Relaxed structures: Ge3Si

One point defect at a time was put into strained Ge3Si: Si vacancy; Si-on-Ge antisite (next to 4 Ge); Ge interstitial. The perfect cell has 32 atoms. Its lattice was held, and the atoms relaxed.

A neutral Si vacancy in Ge3Si (C2/m), under +1% of biaxial strain in the (11-20) plane, 32-atom cell, relaxed in LDA (GPAW):
31
Lattice="0 0 7.8109 0 -6.8655 3.9054 13.0707 0 -3.9054" pbc="T T T"
Si 9.338 -1.148 -1.974
Ge 6.182 -2.397 0
Ge 10.119 -2.27 0
Ge 12.608 -2.282 0
Ge 6.177 -5.693 1.871
Ge 10.065 -5.706 1.878
Ge 12.559 -5.72 1.944
Ge 0.417 -1.118 1.947
Ge 2.913 -1.133 1.938
Ge 6.935 -1.141 1.946
Si 9.338 -1.148 1.974
Ge 0.421 -4.57 3.905
Ge 2.914 -4.579 3.905
Ge 6.941 -4.587 3.905
Si 9.347 -4.583 3.905
Si 3.677 -2.293 3.905
Ge 6.089 -2.308 3.905
Ge 10.161 -2.313 3.905
Ge 12.633 -2.288 3.905
Si 3.73 -5.719 5.879
Ge 6.177 -5.693 5.94
Ge 10.065 -5.706 5.933
Ge 12.559 -5.72 5.867
Ge 0.417 -1.118 5.864
Ge 2.913 -1.133 5.873
Ge 6.935 -1.141 5.865
Ge 0.382 -4.574 7.811
Ge 2.863 -4.573 7.811
Ge 7.416 -4.577 7.811
Si 3.733 -2.325 7.811
Si 3.73 -5.719 9.743

A neutral Si-on-Ge antisite (next to 4 Ge) in Ge3Si (C2/m), under +1% of biaxial strain in the (11-20) plane, 32-atom cell, relaxed in LDA (GPAW):
32
Lattice="0 0 7.8109 0 -6.8655 3.9054 13.0707 0 -3.9054" pbc="T T T"
Si 9.389 -1.142 -1.947
Si 9.386 -4.566 0
Ge 6.097 -2.294 0
Ge 10.22 -2.295 0
Si 12.652 -2.294 0
Ge 6.972 -1.14 1.949
Si 9.389 -1.142 1.947
Ge 6.104 -5.729 1.952
Ge 10.176 -5.727 1.952
Ge 12.644 -5.726 1.952
Ge 0.412 -1.152 1.976
Ge 2.886 -1.14 1.957
Ge 2.888 -4.567 3.905
Ge 6.966 -4.572 3.905
Si 9.381 -4.573 3.905
Ge 0.415 -4.544 3.905
Si 3.695 -2.292 3.905
Ge 6.111 -2.293 3.905
Ge 10.176 -2.294 3.905
Ge 12.644 -2.296 3.905
Ge 0.412 -1.152 5.835
Si 3.686 -5.727 5.857
Ge 6.104 -5.729 5.858
Ge 10.176 -5.727 5.859
Ge 12.644 -5.726 5.858
Ge 2.886 -1.14 5.854
Ge 6.972 -1.14 5.862
Ge 0.424 -4.572 7.811
Ge 2.892 -4.572 7.811
Ge 6.967 -4.568 7.811
Si 3.68 -2.292 7.811
Si 3.686 -5.727 9.764

A neutral Ge interstitial in Ge3Si (C2/m), under +1% of biaxial strain in the (11-20) plane, 32-atom cell, relaxed in LDA (GPAW):
33
Lattice="0 0 7.8109 0 -6.8655 3.9054 13.0707 0 -3.9054" pbc="T T T"
Si 9.386 -1.058 -1.94
Si 9.402 -4.504 0
Ge 10.23 -2.262 0
Ge 6.133 -2.227 0
Ge 12.703 -2.221 0
Ge 6.139 -5.679 1.924
Ge 10.226 -5.644 1.919
Ge 2.925 -1.071 1.95
Si 9.386 -1.058 1.94
Ge 12.692 -5.654 1.958
Ge 0.474 -1.059 1.954
Ge 6.969 -1.124 2.02
Si 8.375 -6.767 3.905
Ge 0.45 -4.511 3.905
Ge 2.915 -4.533 3.905
Ge 6.953 -4.522 3.905
Ge 9.435 -4.38 3.905
Ge 5.996 -2.298 3.905
Si 3.625 -2.246 3.905
Ge 12.75 -2.212 3.905
Ge 10.318 -2.086 3.905
Ge 6.969 -1.124 5.791
Si 3.726 -5.668 5.86
Ge 6.139 -5.679 5.887
Ge 12.692 -5.654 5.853
Ge 10.226 -5.644 5.892
Ge 0.474 -1.059 5.857
Ge 2.925 -1.071 5.861
Ge 0.48 -4.499 7.811
Ge 2.947 -4.515 7.811
Ge 7.01 -4.493 7.811
Si 3.718 -2.229 7.811
Si 3.726 -5.668 9.762
